MgCu2CrF7 (Imma)

The starting structure is that of Na2MgAlF7 (Ima2), with Al replaced by Cr, and Na replaced by Cu.

VASP relaxed the atoms and the lattice in PBE+U, with PBE PAW potentials (F, Mg, Cr_pv, Cu), a 520 eV cutoff, Gaussian smearing of 0.05 eV, U = 3.7 eV on Cr d and 4×4×4 k-points along the computed cell's own vectors. r2SCAN was run once at that geometry, with no U, from the same starting spins. Its potential for Cr has the 3p shell in the core. The spins are collinear and spin–orbit coupling is left out, so no moment has an orbital part. An atom's moment is the part within a sphere round it, so the atoms' moments needn't add up to the cell's. In a test, such moments on V to Ni lay typically 0.2 to 0.4 μB from measured ordered moments. In a test, a search of spin orders like the one below ended with antiparallel spins for three in four known antiferromagnets, and with parallel ones for seven in eight ferromagnets.

Computing times, on virtual CPUs of a shared Intel Xeon server
Method | k-points | Work | Runs | Total CPU time
PBE+U (VASP) | 4×4×4 | 1 cell of 22 atoms, relaxed | 5 | 2.9 h
r2SCAN (VASP) | 4×4×4 | 1 cell of 22 atoms, fixed geometry | 1 | 2.9 h
A total includes any relaxation, mostly from another method's geometry, and further runs for band edges, spin states, other properties or references, whose cells and meshes can differ.

A machine-learned potential finds that the relaxed structure, once disturbed, distorts and gains about 5 meV per atom or more. The atoms moved far, or the cell changed much in shape, as it relaxed. So its bonds may not be those of the starting structure. The PBE+U formation energy is against the pure elements, each relaxed by the same method but with no U on Cr. It includes the fitted corrections of Wang et al. (2021) that the Materials Project uses: −0.462 eV for each F and −1.999 eV for each Cr. In a test on known compounds, such values lay typically 0.05 eV per atom from measured enthalpies, and over 0.18 in one case of ten. It doesn't show whether the crystal is stable against other compounds.

The crystal is orthorhombic (Imma). Its 22-atom cell in POSCAR format:
MgCu2CrF7
1.0
-5.3929 3.6209 3.6999
5.3929 -3.6209 3.6999
5.3929 3.6209 -3.6999
F Mg Cr Cu
14 2 2 4
Direct
0.5085 0.9571 0.3154
0.6418 0.1932 0.6846
0.6418 0.4571 0.9486
0.5085 0.6932 0.0514
0.1355 0.5841 0.3154
0.2687 0.8201 0.6846
0.2687 0.0841 0.9486
0.1355 0.3201 0.0514
0.0292 0.6386 0.8906
0.748 0.1386 0.1094
0.6438 0.4621 0.3286
0.1335 0.3152 0.6714
0.1335 0.9621 0.3183
0.6438 0.8152 0.6817
0.8886 0.3886 0
0.3886 0.8886 0
0.3886 0.3886 0
0.3886 0.8886 0.5
0.0435 0.1386 0.4049
0.7337 0.6386 0.5951
0.8886 0.8886 0
0.8886 0.3886 0.5

Spin moments in μB, in the same order of atoms:
PBE+U: 0.00 0.00 0.00 0.00 0.00 0.00 0.00 0.00 0.00 0.00 −0.01 −0.01 −0.01 −0.01 0.00 0.00 2.97 2.97 −0.02 −0.02 −0.02 −0.02
r2SCAN: 0.01 0.01 0.01 0.01 0.01 0.01 0.01 0.01 0.00 0.00 0.00 0.00 0.00 0.00 0.00 0.00 2.92 2.92 −0.02 −0.02 −0.02 −0.02

Property | Method and value
Net spin moment of the 22-atom cell | PBE+U gives 6.00 μB, r2SCAN gives 5.99 μB
Formation energy | PBE+U gives −2.552 eV/atom
Volume | PBE+U gives 13.14 Å³ per atom

In PBE+U the state given has parallel spins, and a gap at the computed k-points. Its spins started with sizes of 4 μB on Cr and 1 μB on Cu. The crystal was first relaxed from a start with parallel spins, and one other pattern of signs was then tried at that geometry. The first state is the one given. The other had antiparallel spins that cancel, and lay 1 meV per atom of Cr above it. So small a difference leaves the true order open. The relaxation kept the symmetry of the atoms and their starting spins. Any distortions of under 0.02 Å were then averaged out. The crystal started in the space group Ima2 and ended in Imma.